Relaxed structures: Al3PAsSb

In Al3PAsSb, one P atom in 4 was replaced by Si, S or Se. All runs used one cell of 24 atoms, in which the atoms and the lattice relaxed.

Al3PAsSb (P3m1), relaxed in LDA (VASP):
{"group": "P3m1", "cell": {"a": 4.055, "c": 9.959}, "sites": [["Al", "1a", 0, 0, 0.016], ["Al", "1b", "1/3", "2/3", 0.3396], ["Al", "1c", "2/3", "1/3", 0.6459], ["As", "1a", 0, 0, 0.2611], ["P", "1b", "1/3", "2/3", 0.5768], ["Sb", "1c", "2/3", "1/3", 0.9106]]}

Si substituting for P in Al3PAsSb (P3m1), 1 in 4, relaxed in LDA (VASP):
{"group": "P3m1", "cell": {"a": 8.074, "c": 10.096}, "sites": [["Al", "1a", 0, 0, 0.6583], ["Al", "1b", "1/3", "2/3", 0.9706], ["Al", "1c", "2/3", "1/3", 0.3592], ["Al", "3d", 0.1668, 0.3336, 0.3588], ["Al", "3d", 0.3339, 0.167, 0.9812], ["Al", "3d", 0.5013, 0.0027, 0.6574], ["As", "1b", "1/3", "2/3", 0.7315], ["As", "3d", 0.334, 0.167, 0.7413], ["P", "3d", 0.0006, 0.5003, 0.4232], ["Sb", "1c", "2/3", "1/3", 0.096], ["Sb", "3d", 0.1695, 0.3389, 0.0926], ["Si", "1a", 0, 0, 0.4213]]}

S substituting for P in Al3PAsSb (P3m1), 1 in 4, spin-polarized, relaxed in LDA (VASP):
{"group": "P3m1", "cell": {"a": 8.145, "c": 9.856}, "sites": [["Al", "1a", 0, 0, 0.6622], ["Al", "1b", "1/3", "2/3", 0.9885], ["Al", "1c", "2/3", "1/3", 0.3551], ["Al", "3d", 0.0017, 0.5009, 0.6614], ["Al", "3d", 0.1721, 0.3442, 0.3558], ["Al", "3d", 0.333, 0.1665, 0.9828], ["As", "1b", "1/3", "2/3", 0.7406], ["As", "3d", 0.3329, 0.1664, 0.7352], ["P", "3d", 0.5008, 0.0015, 0.4229], ["S", "1a", 0, 0, 0.4225], ["Sb", "1c", "2/3", "1/3", 0.087], ["Sb", "3d", 0.1654, 0.3308, 0.0901]]}

Se substituting for P in Al3PAsSb (P3m1), 1 in 4, spin-polarized, relaxed in LDA (VASP):
{"group": "P3m1", "cell": {"a": 8.178, "c": 9.894}, "sites": [["Al", "1a", 0, 0, 0.6718], ["Al", "1b", "1/3", "2/3", 0.9836], ["Al", "1c", "2/3", "1/3", 0.3567], ["Al", "3d", 0.0013, 0.5007, 0.6615], ["Al", "3d", 0.1778, 0.3557, 0.3519], ["Al", "3d", 0.3347, 0.1674, 0.9847], ["As", "1b", "1/3", "2/3", 0.7374], ["As", "3d", 0.3349, 0.1675, 0.7377], ["P", "3d", 0.5008, 0.0017, 0.4234], ["Sb", "1c", "2/3", "1/3", 0.09], ["Sb", "3d", 0.1666, 0.3332, 0.0874], ["Se", "1a", 0, 0, 0.4208]]}
